Magnetic moments of GdAg6Ge4 (Amm2)

The starting structure is that of GdRh6Ge4 (P-6m2), with Rh replaced by Ag.

Method
VASP relaxed the atoms and the lattice in PBE+U, with PBE PAW potentials (Ge_d, Ag, Gd), a 520 eV cutoff, Gaussian smearing of 0.1 eV, U = 6 eV on Gd f and 6×4×2 k-points along the computed cell's own vectors. The spins are collinear and spin–orbit coupling is left out, so no moment has an orbital part. An atom's moment is the part within a sphere round it, so the atoms' moments needn't add up to the cell's. In a test, a search of spin orders like the one below ended with antiparallel spins for three in four known antiferromagnets, and with parallel ones for seven in eight ferromagnets.

Computing times, on virtual CPUs of a shared Intel Xeon server
Method | k-points | Work | Runs | Total CPU time
PBE+U (VASP) | 6×4×2 | 1 cell of 22 atoms, relaxed | 9 | 19 h
A total includes any relaxation, mostly from another method's geometry, and further runs for band edges, spin states, other properties or references, whose cells and meshes can differ.

The relaxed crystal lies within 0.1 Å of the higher symmetry P-6m2. In a test of crystals so near a higher symmetry, about one in twenty had stopped over 1 meV per atom short of its minimum. The PBE+U formation energy is against the pure elements, each relaxed by the same method, and has no fitted corrections. In a test on known compounds, such values lay typically 0.05 eV per atom from measured enthalpies, and over 0.18 in one case of ten. It doesn't show whether the crystal is stable against other compounds.

Results
Property | Method and value
Net spin moment of the 22-atom cell | PBE+U gives 0.00 μB
Formation energy | PBE+U gives −0.018 eV/atom
Volume | PBE+U gives 19.55 Å³ per atom

In PBE+U the state given has antiparallel spins that cancel, and no gap or one of under 0.1 eV. Its spins started with sizes of 7 μB on Gd. The cell was doubled to hold this order. The crystal was first relaxed from a start with parallel spins, and two other patterns of signs were then tried at that geometry. The lower lay 4 meV per atom of Gd below the first state, so it was relaxed in its turn and is the one given. The first had parallel spins, with a net moment of 14.22 μB for this cell. So small a difference leaves the true order open. The relaxation kept the symmetry of the atoms and their starting spins. Any distortions of under 0.02 Å were then averaged out. The crystal started in the space group P-6m2 and ended in Amm2. That change may belong to this one state at 0 K, and need not be seen in a sample.

Structure
The crystal is orthorhombic (Amm2). Its 22-atom cell in JSON:
{"lattice_angstrom": [[0.0, 0.0, 4.2385], [7.6478, 0.0, 0.0], [0.0, 13.2683, 0.0]], "species": ["Ge", "Ge", "Ge", "Ge", "Ge", "Ge", "Ge", "Ge", "Ag", "Ag", "Ag", "Ag", "Ag", "Ag", "Ag", "Ag", "Ag", "Ag", "Ag", "Ag", "Gd", "Gd"], "fractional": [[0.0, 0.0, 0.3335], [0.5, 0.5, 0.311], [0.5, 0.2832, 0.0946], [0.5, 0.7168, 0.0946], [0.0, 0.5, 0.8335], [0.5, 0.0, 0.811], [0.5, 0.7832, 0.5946], [0.5, 0.2168, 0.5946], [0.0, 0.5, 0.0387], [0.0, 0.6926, 0.2305], [0.0, 0.3074, 0.2305], [0.5, 0.0, 0.202], [0.5, 0.1969, 0.3995], [0.5, 0.8031, 0.3995], [0.0, 0.0, 0.5387], [0.0, 0.1926, 0.7305], [0.0, 0.8074, 0.7305], [0.5, 0.5, 0.702], [0.5, 0.6969, 0.8995], [0.5, 0.3031, 0.8995], [0.0, 0.0, 0.999], [0.0, 0.5, 0.499]]}

Spin moments in μB, in the same order of atoms:
PBE+U: 0.00 0.00 0.00 0.00 0.00 0.00 0.00 0.00 0.00 0.00 0.00 0.00 0.00 0.00 0.00 0.00 0.00 0.00 0.00 0.00 6.94 −6.94